Relaxed structures: Sr4ZnIn

A uniaxial stress strained Sr4ZnIn along [001]. Positive strain is tensile. The atoms and the rest of the lattice relaxed, so that the only stress is the imposed one.

Sr4ZnIn (P4/mmm), relaxed in r2SCAN+SOC (our DFT code):
{"group": "P4/mmm", "cell": {"a": 4.011, "c": 14.567}, "sites": [["In", "1d", 0.5, 0.5, 0.5], ["Sr", "2g", 0, 0, 0.3613], ["Sr", "2h", 0.5, 0.5, 0.1266], ["Zn", "1a", 0, 0, 0]]}

Sr4ZnIn (P4/mmm), relaxed in HSE06 (our DFT code):
{"group": "P4/mmm", "cell": {"a": 4.068, "c": 14.523}, "sites": [["In", "1d", 0.5, 0.5, 0.5], ["Sr", "2g", 0, 0, 0.3641], ["Sr", "2h", 0.5, 0.5, 0.1308], ["Zn", "1a", 0, 0, 0]]}

Sr4ZnIn (P4/mmm), relaxed in LDA (SIESTA):
{"group": "P4/mmm", "cell": {"a": 3.842, "c": 13.623}, "sites": [["In", "1d", 0.5, 0.5, 0.5], ["Sr", "2g", 0, 0, 0.3512], ["Sr", "2h", 0.5, 0.5, 0.1253], ["Zn", "1a", 0, 0, 0]]}

Sr4ZnIn (P4/mmm), -2.4% uniaxial strain along [001], relaxed in r2SCAN (our DFT code):
{"group": "P4/mmm", "cell": {"a": 4.036, "c": 14.218}, "sites": [["In", "1d", 0.5, 0.5, 0.5], ["Sr", "2g", 0, 0, 0.3609], ["Sr", "2h", 0.5, 0.5, 0.1277], ["Zn", "1a", 0, 0, 0]]}

Sr4ZnIn (P4/mmm), -2.4% uniaxial strain along [001], relaxed in PBEsol (our DFT code):
{"group": "P4/mmm", "cell": {"a": 3.978, "c": 13.842}, "sites": [["In", "1d", 0.5, 0.5, 0.5], ["Sr", "2g", 0, 0, 0.3591], ["Sr", "2h", 0.5, 0.5, 0.1292], ["Zn", "1a", 0, 0, 0]]}

Sr4ZnIn (P4/mmm), -2.4% uniaxial strain along [001], relaxed in r2SCAN+SOC (our DFT code):
{"group": "P4/mmm", "cell": {"a": 4.037, "c": 14.217}, "sites": [["In", "1d", 0.5, 0.5, 0.5], ["Sr", "2g", 0, 0, 0.3611], ["Sr", "2h", 0.5, 0.5, 0.1278], ["Zn", "1a", 0, 0, 0]]}

Sr4ZnIn (P4/mmm), -2.4% uniaxial strain along [001], relaxed in HSE06 (our DFT code):
{"group": "P4/mmm", "cell": {"a": 4.096, "c": 14.172}, "sites": [["In", "1d", 0.5, 0.5, 0.5], ["Sr", "2g", 0, 0, 0.364], ["Sr", "2h", 0.5, 0.5, 0.1321], ["Zn", "1a", 0, 0, 0]]}

Sr4ZnIn (P4/mmm), -1.2% uniaxial strain along [001], relaxed in r2SCAN (our DFT code):
{"group": "P4/mmm", "cell": {"a": 4.023, "c": 14.393}, "sites": [["In", "1d", 0.5, 0.5, 0.5], ["Sr", "2g", 0, 0, 0.361], ["Sr", "2h", 0.5, 0.5, 0.1271], ["Zn", "1a", 0, 0, 0]]}

Sr4ZnIn (P4/mmm), -1.2% uniaxial strain along [001], relaxed in PBEsol (our DFT code):
{"group": "P4/mmm", "cell": {"a": 3.965, "c": 14.012}, "sites": [["In", "1d", 0.5, 0.5, 0.5], ["Sr", "2g", 0, 0, 0.3592], ["Sr", "2h", 0.5, 0.5, 0.1285], ["Zn", "1a", 0, 0, 0]]}

Sr4ZnIn (P4/mmm), -1.2% uniaxial strain along [001], relaxed in r2SCAN+SOC (our DFT code):
{"group": "P4/mmm", "cell": {"a": 4.024, "c": 14.392}, "sites": [["In", "1d", 0.5, 0.5, 0.5], ["Sr", "2g", 0, 0, 0.3612], ["Sr", "2h", 0.5, 0.5, 0.1272], ["Zn", "1a", 0, 0, 0]]}

Sr4ZnIn (P4/mmm), -1.2% uniaxial strain along [001], relaxed in HSE06 (our DFT code):
{"group": "P4/mmm", "cell": {"a": 4.082, "c": 14.347}, "sites": [["In", "1d", 0.5, 0.5, 0.5], ["Sr", "2g", 0, 0, 0.3641], ["Sr", "2h", 0.5, 0.5, 0.1314], ["Zn", "1a", 0, 0, 0]]}

Sr4ZnIn (P4/mmm), +1.2% uniaxial strain along [001], relaxed in r2SCAN (our DFT code):
{"group": "P4/mmm", "cell": {"a": 3.998, "c": 14.743}, "sites": [["In", "1d", 0.5, 0.5, 0.5], ["Sr", "2g", 0, 0, 0.3611], ["Sr", "2h", 0.5, 0.5, 0.1259], ["Zn", "1a", 0, 0, 0]]}

Sr4ZnIn (P4/mmm), +1.2% uniaxial strain along [001], relaxed in PBEsol (our DFT code):
{"group": "P4/mmm", "cell": {"a": 3.938, "c": 14.352}, "sites": [["In", "1d", 0.5, 0.5, 0.5], ["Sr", "2g", 0, 0, 0.3593], ["Sr", "2h", 0.5, 0.5, 0.1273], ["Zn", "1a", 0, 0, 0]]}

Sr4ZnIn (P4/mmm), +1.2% uniaxial strain along [001], relaxed in r2SCAN+SOC (our DFT code):
{"group": "P4/mmm", "cell": {"a": 3.999, "c": 14.741}, "sites": [["In", "1d", 0.5, 0.5, 0.5], ["Sr", "2g", 0, 0, 0.3614], ["Sr", "2h", 0.5, 0.5, 0.126], ["Zn", "1a", 0, 0, 0]]}

Sr4ZnIn (P4/mmm), +1.2% uniaxial strain along [001], relaxed in HSE06 (our DFT code):
{"group": "P4/mmm", "cell": {"a": 4.056, "c": 14.695}, "sites": [["In", "1d", 0.5, 0.5, 0.5], ["Sr", "2g", 0, 0, 0.3641], ["Sr", "2h", 0.5, 0.5, 0.1301], ["Zn", "1a", 0, 0, 0]]}

Sr4ZnIn (P4/mmm), +2.4% uniaxial strain along [001], relaxed in r2SCAN (our DFT code):
{"group": "P4/mmm", "cell": {"a": 3.984, "c": 14.918}, "sites": [["In", "1d", 0.5, 0.5, 0.5], ["Sr", "2g", 0, 0, 0.3612], ["Sr", "2h", 0.5, 0.5, 0.1254], ["Zn", "1a", 0, 0, 0]]}

Sr4ZnIn (P4/mmm), +2.4% uniaxial strain along [001], relaxed in PBEsol (our DFT code):
{"group": "P4/mmm", "cell": {"a": 3.923, "c": 14.522}, "sites": [["In", "1d", 0.5, 0.5, 0.5], ["Sr", "2g", 0, 0, 0.3593], ["Sr", "2h", 0.5, 0.5, 0.1268], ["Zn", "1a", 0, 0, 0]]}

Sr4ZnIn (P4/mmm), +2.4% uniaxial strain along [001], relaxed in r2SCAN+SOC (our DFT code):
{"group": "P4/mmm", "cell": {"a": 3.986, "c": 14.916}, "sites": [["In", "1d", 0.5, 0.5, 0.5], ["Sr", "2g", 0, 0, 0.3616], ["Sr", "2h", 0.5, 0.5, 0.1255], ["Zn", "1a", 0, 0, 0]]}

Sr4ZnIn (P4/mmm), +2.4% uniaxial strain along [001], relaxed in HSE06 (our DFT code):
{"group": "P4/mmm", "cell": {"a": 4.044, "c": 14.869}, "sites": [["In", "1d", 0.5, 0.5, 0.5], ["Sr", "2g", 0, 0, 0.364], ["Sr", "2h", 0.5, 0.5, 0.1295], ["Zn", "1a", 0, 0, 0]]}

Sr4ZnIn (P4/mmm), +2.4% uniaxial strain along [001], relaxed in LDA (SIESTA):
{"group": "P4/mmm", "cell": {"a": 3.809, "c": 13.948}, "sites": [["In", "1d", 0.5, 0.5, 0.5], ["Sr", "2g", 0, 0, 0.351], ["Sr", "2h", 0.5, 0.5, 0.1243], ["Zn", "1a", 0, 0, 0]]}

Sr4ZnIn (P4/mmm), +2.4% uniaxial strain along [001], other dimensions held, relaxed in r2SCAN (our DFT code):
{"group": "P4/mmm", "cell": {"a": 4.011, "c": 14.918}, "sites": [["In", "1d", 0.5, 0.5, 0.5], ["Sr", "2g", 0, 0, 0.3619], ["Sr", "2h", 0.5, 0.5, 0.1254], ["Zn", "1a", 0, 0, 0]]}

Sr4ZnIn (P4/mmm), +2.4% uniaxial strain along [001], other dimensions held, relaxed in PBEsol (our DFT code):
{"group": "P4/mmm", "cell": {"a": 3.952, "c": 14.522}, "sites": [["In", "1d", 0.5, 0.5, 0.5], ["Sr", "2g", 0, 0, 0.3601], ["Sr", "2h", 0.5, 0.5, 0.1268], ["Zn", "1a", 0, 0, 0]]}

Sr4ZnIn (P4/mmm), +2.4% uniaxial strain along [001], other dimensions held, relaxed in r2SCAN+SOC (our DFT code):
{"group": "P4/mmm", "cell": {"a": 4.011, "c": 14.916}, "sites": [["In", "1d", 0.5, 0.5, 0.5], ["Sr", "2g", 0, 0, 0.3623], ["Sr", "2h", 0.5, 0.5, 0.1255], ["Zn", "1a", 0, 0, 0]]}

Sr4ZnIn (P4/mmm), +2.4% uniaxial strain along [001], other dimensions held, relaxed in HSE06 (our DFT code):
{"group": "P4/mmm", "cell": {"a": 4.069, "c": 14.869}, "sites": [["In", "1d", 0.5, 0.5, 0.5], ["Sr", "2g", 0, 0, 0.3647], ["Sr", "2h", 0.5, 0.5, 0.1295], ["Zn", "1a", 0, 0, 0]]}
